Relaxed structures: OsB2

Biaxial strain was applied to OsB2 in the (010) plane. Positive strain is tensile. The atoms and the rest of the lattice relaxed, so that the only stress is the imposed one.

OsB2 (Pmmn), -1.2% biaxial strain in the (010) plane, relaxed in PBEsol (our DFT code):
{"group": "Pmmn", "origin": 2, "cell": {"a": 2.828, "b": 4.707, "c": 4.014}, "sites": [["B", "4e", 0.25, 0.0558, 0.6385], ["Os", "2a", 0.25, 0.25, 0.1528]]}

OsB2 (Pmmn), -1.2% biaxial strain in the (010) plane, relaxed in PBE (VASP):
{"group": "Pmmn", "origin": 2, "cell": {"a": 2.855, "b": 4.741, "c": 4.044}, "sites": [["B", "4e", 0.25, 0.0562, 0.638], ["Os", "2a", 0.25, 0.25, 0.1536]]}

OsB2 (Pmmn), -1.2% biaxial strain in the (010) plane, relaxed in r2SCAN (our DFT code):
{"group": "Pmmn", "origin": 2, "cell": {"a": 2.842, "b": 4.718, "c": 4.024}, "sites": [["B", "4e", 0.25, 0.0558, 0.6388], ["Os", "2a", 0.25, 0.25, 0.1548]]}

OsB2 (Pmmn), +1.2% biaxial strain in the (010) plane, relaxed in PBEsol (our DFT code):
{"group": "Pmmn", "origin": 2, "cell": {"a": 2.897, "b": 4.633, "c": 4.112}, "sites": [["B", "4e", 0.25, 0.0548, 0.6381], ["Os", "2a", 0.25, 0.25, 0.1551]]}

OsB2 (Pmmn), +1.2% biaxial strain in the (010) plane, relaxed in PBE (VASP):
{"group": "Pmmn", "origin": 2, "cell": {"a": 2.925, "b": 4.667, "c": 4.142}, "sites": [["B", "4e", 0.25, 0.0553, 0.6378], ["Os", "2a", 0.25, 0.25, 0.1564]]}

OsB2 (Pmmn), +1.2% biaxial strain in the (010) plane, relaxed in r2SCAN (our DFT code):
{"group": "Pmmn", "origin": 2, "cell": {"a": 2.911, "b": 4.65, "c": 4.122}, "sites": [["B", "4e", 0.25, 0.055, 0.6387], ["Os", "2a", 0.25, 0.25, 0.1577]]}

OsB2 (Pmmn), +2.4% biaxial strain in the (010) plane, relaxed in PBEsol (our DFT code):
{"group": "Pmmn", "origin": 2, "cell": {"a": 2.931, "b": 4.598, "c": 4.16}, "sites": [["B", "4e", 0.25, 0.0541, 0.6379], ["Os", "2a", 0.25, 0.25, 0.1567]]}

OsB2 (Pmmn), +2.4% biaxial strain in the (010) plane, relaxed in PBE (VASP):
{"group": "Pmmn", "origin": 2, "cell": {"a": 2.959, "b": 4.632, "c": 4.191}, "sites": [["B", "4e", 0.25, 0.0547, 0.6377], ["Os", "2a", 0.25, 0.25, 0.158]]}

OsB2 (Pmmn), +2.4% biaxial strain in the (010) plane, relaxed in r2SCAN (our DFT code):
{"group": "Pmmn", "origin": 2, "cell": {"a": 2.945, "b": 4.617, "c": 4.171}, "sites": [["B", "4e", 0.25, 0.0545, 0.6387], ["Os", "2a", 0.25, 0.25, 0.1593]]}

OsB2 (Pmmn), +2.4% biaxial strain in the (010) plane, other dimensions held, relaxed in PBEsol (our DFT code):
{"group": "Pmmn", "origin": 2, "cell": {"a": 2.931, "b": 4.67, "c": 4.16}, "sites": [["B", "4e", 0.25, 0.0546, 0.6388], ["Os", "2a", 0.25, 0.25, 0.1579]]}

OsB2 (Pmmn), +2.4% biaxial strain in the (010) plane, other dimensions held, relaxed in PBE (VASP):
{"group": "Pmmn", "origin": 2, "cell": {"a": 2.959, "b": 4.704, "c": 4.191}, "sites": [["B", "4e", 0.25, 0.0551, 0.6385], ["Os", "2a", 0.25, 0.25, 0.1594]]}

OsB2 (Pmmn), +2.4% biaxial strain in the (010) plane, other dimensions held, relaxed in r2SCAN (our DFT code):
{"group": "Pmmn", "origin": 2, "cell": {"a": 2.945, "b": 4.683, "c": 4.171}, "sites": [["B", "4e", 0.25, 0.0548, 0.6394], ["Os", "2a", 0.25, 0.25, 0.1606]]}
